Relaxed structures: Ga3Al2As4Sb

Films of Ga3Al2As4Sb with (11-20) faces were cut to different thicknesses. Each has the bulk's composition, and bare surfaces. Indices refer to the conventional cell of the ordered crystal (R3m). The in-plane lattice was held at the bulk's, and all atoms relaxed.

The (11-20) surface of Ga3Al2As4Sb (R3m), 4.1 Å film, relaxed in PBEsol (VASP):
20
Lattice="16.8405 0.0002 0 -0.9878 6.9945 0 0 0 15.0393" pbc="T T F"
Sb 7.103 4.367 5.994
As 11.095 0.275 6.319
As 4.085 1.468 6.311
As 14.043 3.035 6.309
As 0.147 5.756 6.32
Ga 9.335 5.122 7.195
Al 13.23 0.953 7.294
Al 6.202 2.216 7.284
Ga 16.186 3.662 7.269
Ga 2.294 6.372 7.285
Al 12.736 4.45 7.745
Ga 16.68 0.165 7.771
Ga 9.829 1.624 7.844
Ga 2.788 2.875 7.754
Al 5.708 5.713 7.755
As 0.64 2.259 8.719
As 10.601 3.773 8.72
As 3.591 4.965 8.729
As 13.549 6.533 8.73
Sb 7.597 0.869 9.046

The (11-20) surface of Ga3Al2As4Sb (R3m), 6.1 Å film, relaxed in PBEsol (VASP):
30
Lattice="16.8405 0.0002 0 -0.9878 6.9945 0 0 0 17.0786" pbc="T T F"
Sb 6.918 4.625 6.045
As 10.997 0.389 6.301
As 3.811 1.728 6.306
As 13.882 3.181 6.315
As -0.036 5.933 6.318
Al 6.147 2.222 6.812
Ga 16.18 3.656 6.944
Ga 9.382 5.094 6.887
Ga 2.268 6.43 6.932
Al 13.29 0.898 6.95
Sb 7.614 0.869 8.539
Ga 10.266 1.245 8.539
As 0.614 2.278 8.539
Ga 3.084 2.592 8.539
As 10.625 3.729 8.539
Al 13.104 4.023 8.539
As 3.553 5.054 8.539
Al 6.043 5.266 8.539
As 13.559 6.492 8.539
Ga -0.807 6.808 8.539
Al 13.29 0.898 10.129
Ga 16.18 3.656 10.134
Ga 2.268 6.43 10.147
Ga 9.382 5.094 10.192
Al 6.147 2.222 10.266
As 10.997 0.389 10.777
As 3.811 1.728 10.773
As 13.882 3.181 10.763
As -0.036 5.933 10.76
Sb 6.918 4.625 11.034

The (11-20) surface of Ga3Al2As4Sb (R3m), 8.2 Å film, relaxed in PBEsol (VASP):
40
Lattice="16.8405 0.0002 0 -0.9878 6.9945 0 0 0 19.1179" pbc="T T F"
Sb 6.958 4.593 5.877
As 10.976 0.403 6.331
As 3.803 1.728 6.308
As 13.916 3.159 6.312
As -0.064 5.94 6.334
Al 6.108 2.306 6.891
Ga 9.318 5.135 6.979
Ga 2.201 6.474 7.048
Al 13.227 0.948 7.101
Ga 16.162 3.696 7.077
Al 5.955 5.38 8.237
Al 13.043 4.098 8.415
Ga 10.145 1.338 8.46
Ga 3.04 2.67 8.458
Ga -0.892 6.887 8.462
Sb 7.527 0.933 8.618
As 0.594 2.323 8.622
As 10.586 3.787 8.578
As 3.511 5.108 8.576
As 13.499 6.538 8.632
As 11.079 0.289 10.54
As 4.005 1.611 10.542
As 13.993 3.041 10.486
Sb 7.033 4.43 10.5
As 0.1 5.82 10.496
Al 13.537 0.601 10.703
Ga -0.398 3.39 10.656
Ga 9.651 4.836 10.658
Ga 2.547 6.167 10.659
Al 6.449 1.883 10.881
Ga 16.656 0.199 12.041
Al 12.733 4.446 12.017
Ga 9.812 1.638 12.139
Ga 2.694 2.976 12.07
Al 5.614 5.803 12.227
As 0.429 2.442 12.784
As 10.482 3.901 12.787
As 3.309 5.225 12.81
As 13.422 6.656 12.806
Sb 7.452 1.096 13.241
